Crystal record: MnFeGeO4 (Imma)

The starting structure is that of Mn2GeO4 (Imma), with the Mn on one of its sites replaced by Fe.

Method
VASP relaxed the atoms and the lattice in PBE+U, with PBE PAW potentials (O, Mn_pv, Fe_pv, Ge_d), a 520 eV cutoff, Gaussian smearing of 0.05 eV, U = 3.9 eV on Mn d, U = 5.3 eV on Fe d and 5×5×5 k-points along the computed cell's own vectors. The spins are collinear and spin–orbit coupling is left out, so no moment has an orbital part. An atom's moment is the part within a sphere round it, so the atoms' moments needn't add up to the cell's. In a test, such moments on V to Ni lay typically 0.2 to 0.4 μB from measured ordered moments. In a test, a search of spin orders like the one below ended with antiparallel spins for three in four known antiferromagnets, and with parallel ones for seven in eight ferromagnets.

Computing times, on virtual CPUs of a shared Intel Xeon server
Method | k-points | Work | Runs | Total CPU time
PBE+U (VASP) | 5×5×5 | 1 cell of 28 atoms, relaxed | 6 | 61 h
A total includes any relaxation, mostly from another method's geometry, and further runs for band edges, spin states, other properties or references, whose cells and meshes can differ.

The PBE+U formation energy is against the pure elements, each relaxed by the same method but with no U on Mn or Fe. It includes the fitted corrections of Wang et al. (2021) that the Materials Project uses: −0.687 eV for each O, −1.668 eV for each Mn and −2.256 eV for each Fe. In a test on known compounds, such values lay typically 0.05 eV per atom from measured enthalpies, and over 0.18 in one case of ten. It doesn't show whether the crystal is stable against other compounds.

Structure
The crystal is orthorhombic (Imma). Its 28-atom cell in extended XYZ format, in Å:
28
Lattice="-3.0267 6.0892 4.3999 3.0267 -6.0892 4.3999 3.0267 6.0892 -4.3999" pbc="T T T"
O 1.472 -1.502 4.389
O 1.472 1.502 4.411
O 1.555 1.502 -0.011
O -1.472 4.588 4.411
O 1.555 7.591 0.011
O 1.555 4.588 -0.011
O 1.472 4.588 4.411
O 4.499 1.502 -0.011
O 3.027 -0.079 2.159
O 0 6.168 2.241
O 0 0.079 6.559
O 3.027 6.01 -2.159
O 0 3.045 1.971
O 3.027 3.045 2.429
O 3.027 3.045 -1.948
O 0 3.045 6.348
Mn 0 0 0
Mn 0 6.089 0
Mn 3.027 -3.045 4.182
Mn 0 9.134 0.218
Fe 1.513 1.535 2.2
Fe -1.513 4.554 2.2
Fe 1.513 7.624 -2.2
Fe 1.513 4.554 2.2
Ge 0 1.451 5.407
Ge 3.027 4.638 -1.007
Ge 0 4.638 5.407
Ge 3.027 1.451 -1.007

Spin moments in μB, in the same order of atoms:
PBE+U: −0.02 0.02 0.02 −0.02 −0.02 0.02 0.02 −0.02 0.01 0.01 0.01 0.01 −0.02 −0.02 0.00 0.00 4.60 4.60 −4.61 −4.61 3.73 −3.73 −3.73 3.73 0.00 0.00 0.00 0.00

Results
Net spin moment of the 28-atom cell: PBE+U gives 0.00 μB
Formation energy: PBE+U gives −1.950 eV/atom
Volume: PBE+U gives 11.58 Å³ per atom

In PBE+U the state given has antiparallel spins that cancel, and a gap at the computed k-points. Its spins started with sizes of 5 μB on Mn and 5 μB on Fe. The crystal was first relaxed from a start with parallel spins, and two other patterns of signs were then tried at that geometry. The lower lay 26 meV per atom of Fe or Mn below the first state, so it was relaxed in its turn and is the one given. The first had parallel spins, with a net moment of 36.00 μB for this cell. An order that wasn't tried may lie lower. The relaxation kept the symmetry of the atoms and their starting spins. Any distortions of under 0.02 Å were then averaged out.